Relaxed structures: MgSc2Au2

Films of MgSc2Au2 with (100) faces were cut to different thicknesses. Each has the bulk's composition, and bare surfaces. Indices refer to the conventional cell of the ordered crystal (P4/mbm). The in-plane lattice was held at the bulk's, and all atoms relaxed.

MgSc2Au2 (P4/mbm), relaxed in PBEsol:
{"group": "P4/mbm", "cell": {"a": 7.6, "c": 3.452}, "sites": [["Au", "4h", 0.1365, 0.3635, 0.5], ["Mg", "2b", 0, 0, 0.5], ["Sc", "4g", 0.161, 0.661, 0]]}

MgSc2Au2 (P4/mbm), relaxed in r2SCAN+D3(BJ):
{"group": "P4/mbm", "cell": {"a": 7.592, "c": 3.471}, "sites": [["Au", "4h", 0.1373, 0.3627, 0.5], ["Mg", "2b", 0, 0, 0.5], ["Sc", "4g", 0.1611, 0.6611, 0]]}

The (100) surface of MgSc2Au2 (P4/mbm), 7.6 Å film, relaxed in r2SCAN:
10
Lattice="7.6351 0 0 0 3.4966 0 0 0 19.2828" pbc="T T F"
Sc 1.136 0 6.643
Au 6.515 1.748 6.808
Mg 3.886 1.748 7.655
Au 1.107 1.748 8.752
Sc 6.444 0 9.015
Sc 2.626 0 10.268
Au 4.925 1.748 10.53
Mg 0.068 1.748 11.628
Au 2.698 1.748 12.475
Sc 4.953 0 12.64

The (100) surface of MgSc2Au2 (P4/mbm), 7.6 Å film, relaxed in PBEsol:
10
Lattice="7.6002 0 0 0 3.4526 0 0 0 19.2828" pbc="T T F"
Sc 1.132 0 6.644
Au 6.492 1.726 6.82
Mg 3.869 1.726 7.685
Au 1.095 1.726 8.747
Sc 6.413 0 9.015
Sc 2.613 0 10.268
Au 4.895 1.726 10.535
Mg 0.069 1.726 11.598
Au 2.692 1.726 12.463
Sc 4.932 0 12.639

The (100) surface of MgSc2Au2 (P4/mbm), 7.6 Å film, relaxed in r2SCAN+D3(BJ):
10
Lattice="7.5915 0 0 0 3.4715 0 0 0 19.2828" pbc="T T F"
Sc 1.138 0 6.627
Au 6.47 1.736 6.801
Mg 3.86 1.736 7.662
Au 1.103 1.736 8.748
Sc 6.408 0 9.012
Sc 2.612 0 10.271
Au 4.899 1.736 10.535
Mg 0.064 1.736 11.62
Au 2.674 1.736 12.482
Sc 4.934 0 12.656

The (100) surface of MgSc2Au2 (P4/mbm), 11.5 Å film, relaxed in r2SCAN:
15
Lattice="7.6351 0 0 0 3.4966 0 0 0 23.1013" pbc="T T F"
Sc 0.972 0 6.599
Au 6.399 1.748 6.869
Mg 3.798 1.748 7.763
Au 1.104 1.748 8.69
Sc 6.443 0 9.098
Sc 2.496 0 10.409
Au 4.814 1.748 10.488
Mg 0 1.748 11.551
Au 2.821 1.748 12.613
Sc 5.14 0 12.692
Sc 1.192 0 14.004
Au 6.531 1.748 14.412
Mg 3.837 1.748 15.338
Au 1.236 1.748 16.233
Sc 6.663 0 16.502

The (100) surface of MgSc2Au2 (P4/mbm), 11.5 Å film, relaxed in PBEsol:
15
Lattice="7.6002 0 0 0 3.4526 0 0 0 23.1013" pbc="T T F"
Sc 0.974 0 6.606
Au 6.381 1.726 6.89
Mg 3.784 1.726 7.786
Au 1.09 1.726 8.701
Sc 6.421 0 9.106
Sc 2.484 0 10.411
Au 4.79 1.726 10.498
Mg 0 1.726 11.551
Au 2.811 1.726 12.604
Sc 5.116 0 12.69
Sc 1.18 0 13.996
Au 6.51 1.726 14.4
Mg 3.816 1.726 15.315
Au 1.22 1.726 16.211
Sc 6.626 0 16.496

The (100) surface of MgSc2Au2 (P4/mbm), 11.5 Å film, relaxed in r2SCAN+D3(BJ):
15
Lattice="7.5915 0 0 0 3.4715 0 0 0 23.1013" pbc="T T F"
Sc 0.984 0 6.592
Au 6.364 1.736 6.87
Mg 3.781 1.736 7.775
Au 1.102 1.736 8.696
Sc 6.415 0 9.103
Sc 2.478 0 10.414
Au 4.788 1.736 10.489
Mg 0 1.736 11.551
Au 2.803 1.736 12.612
Sc 5.114 0 12.687
Sc 1.176 0 13.998
Au 6.489 1.736 14.405
Mg 3.811 1.736 15.327
Au 1.227 1.736 16.231
Sc 6.608 0 16.509

The (100) surface of MgSc2Au2 (P4/mbm), 15.3 Å film, relaxed in r2SCAN:
20
Lattice="7.6351 0 0 0 3.4966 0 0 0 26.9199" pbc="T T F"
Sc 1.024 0 6.598
Au 6.446 1.748 6.84
Mg 3.848 1.748 7.749
Au 1.143 1.748 8.696
Sc 6.473 0 9.067
Sc 2.576 0 10.369
Au 4.879 1.748 10.495
Mg 0.035 1.748 11.597
Au 2.821 1.748 12.576
Sc 5.113 0 12.77
Sc 1.295 0 14.15
Au 6.639 1.748 14.344
Mg 3.853 1.748 15.323
Au 1.061 1.748 16.425
Sc 6.393 0 16.551
Sc 2.656 0 17.852
Au 4.961 1.748 18.224
Mg 0.031 1.748 19.171
Au 2.628 1.748 20.08
Sc 4.842 0 20.322

The (100) surface of MgSc2Au2 (P4/mbm), 15.3 Å film, relaxed in PBEsol:
20
Lattice="7.6002 0 0 0 3.4526 0 0 0 26.9199" pbc="T T F"
Sc 1.025 0 6.617
Au 6.423 1.726 6.874
Mg 3.83 1.726 7.782
Au 1.125 1.726 8.716
Sc 6.448 0 9.087
Sc 2.563 0 10.381
Au 4.852 1.726 10.516
Mg 0.035 1.726 11.602
Au 2.812 1.726 12.576
Sc 5.088 0 12.776
Sc 1.288 0 14.144
Au 6.612 1.726 14.344
Mg 3.835 1.726 15.318
Au 1.052 1.726 16.404
Sc 6.363 0 16.539
Sc 2.647 0 17.833
Au 4.925 1.726 18.204
Mg 0.03 1.726 19.138
Au 2.623 1.726 20.046
Sc 4.825 0 20.303

The (100) surface of MgSc2Au2 (P4/mbm), 15.3 Å film, relaxed in r2SCAN+D3(BJ):
20
Lattice="7.5915 0 0 0 3.4715 0 0 0 26.9199" pbc="T T F"
Sc 1.035 0 6.604
Au 6.407 1.736 6.852
Mg 3.826 1.736 7.769
Au 1.135 1.736 8.713
Sc 6.44 0 9.083
Sc 2.556 0 10.381
Au 4.85 1.736 10.507
Mg 0.031 1.736 11.603
Au 2.8 1.736 12.581
Sc 5.08 0 12.775
Sc 1.284 0 14.145
Au 6.596 1.736 14.339
Mg 3.827 1.736 15.317
Au 1.054 1.736 16.412
Sc 6.351 0 16.539
Sc 2.644 0 17.837
Au 4.931 1.736 18.207
Mg 0.031 1.736 19.151
Au 2.612 1.736 20.068
Sc 4.831 0 20.316

The (100) surface of MgSc2Au2 (P4/mbm), 19.1 Å film, relaxed in r2SCAN:
25
Lattice="7.6351 0 0 0 3.4966 0 0 0 30.7384" pbc="T T F"
Sc 0.991 0 6.582
Au 6.42 1.748 6.826
Mg 3.812 1.748 7.743
Au 1.115 1.748 8.69
Sc 6.443 0 9.055
Sc 2.526 0 10.39
Au 4.833 1.748 10.471
Mg 7.627 1.748 11.563
Au 2.805 1.748 12.603
Sc 5.12 0 12.721
Sc 1.171 0 14.068
Au 6.561 1.748 14.365
Mg 3.818 1.748 15.369
Au 1.074 1.748 16.374
Sc 6.464 0 16.67
Sc 2.515 0 18.017
Au 4.83 1.748 18.135
Mg 0.008 1.748 19.176
Sc 5.109 0 20.348
Au 2.802 1.748 20.268
Sc 1.193 0 21.683
Au 6.52 1.748 22.048
Mg 3.823 1.748 22.995
Au 1.215 1.748 23.912
Sc 6.644 0 24.156

The (100) surface of MgSc2Au2 (P4/mbm), 19.1 Å film, relaxed in PBEsol:
25
Lattice="7.6002 0 0 0 3.4526 0 0 0 30.7384" pbc="T T F"
Sc 0.993 0 6.615
Au 6.398 1.726 6.869
Mg 3.797 1.726 7.789
Au 1.098 1.726 8.723
Sc 6.417 0 9.085
Sc 2.512 0 10.414
Au 4.807 1.726 10.502
Mg 7.593 1.726 11.581
Au 2.799 1.726 12.614
Sc 5.099 0 12.735
Sc 1.166 0 14.071
Au 6.537 1.726 14.375
Mg 3.8 1.726 15.369
Au 1.063 1.726 16.363
Sc 6.434 0 16.667
Sc 2.501 0 18.003
Au 4.801 1.726 18.124
Mg 0.007 1.726 19.157
Au 2.793 1.726 20.237
Sc 5.088 0 20.324
Sc 1.183 0 21.654
Au 6.502 1.726 22.016
Mg 3.804 1.726 22.949
Au 1.203 1.726 23.869
Sc 6.607 0 24.123

The (100) surface of MgSc2Au2 (P4/mbm), 19.1 Å film, relaxed in r2SCAN+D3(BJ):
25
Lattice="7.5915 0 0 0 3.4715 0 0 0 30.7384" pbc="T T F"
Sc 1.001 0 6.6
Au 6.382 1.736 6.854
Mg 3.792 1.736 7.779
Au 1.111 1.736 8.72
Sc 6.414 0 9.087
Sc 2.504 0 10.419
Au 4.804 1.736 10.494
Mg 7.583 1.736 11.582
Au 2.792 1.736 12.624
Sc 5.094 0 12.735
Sc 1.163 0 14.071
Au 6.52 1.736 14.373
Mg 3.796 1.736 15.369
Au 1.071 1.736 16.366
Sc 6.428 0 16.668
Sc 2.498 0 18.004
Au 4.8 1.736 18.115
Mg 0.008 1.736 19.157
Au 2.787 1.736 20.244
Sc 5.087 0 20.32
Sc 1.178 0 21.652
Au 6.481 1.736 22.019
Mg 3.799 1.736 22.96
Au 1.21 1.736 23.885
Sc 6.59 0 24.138
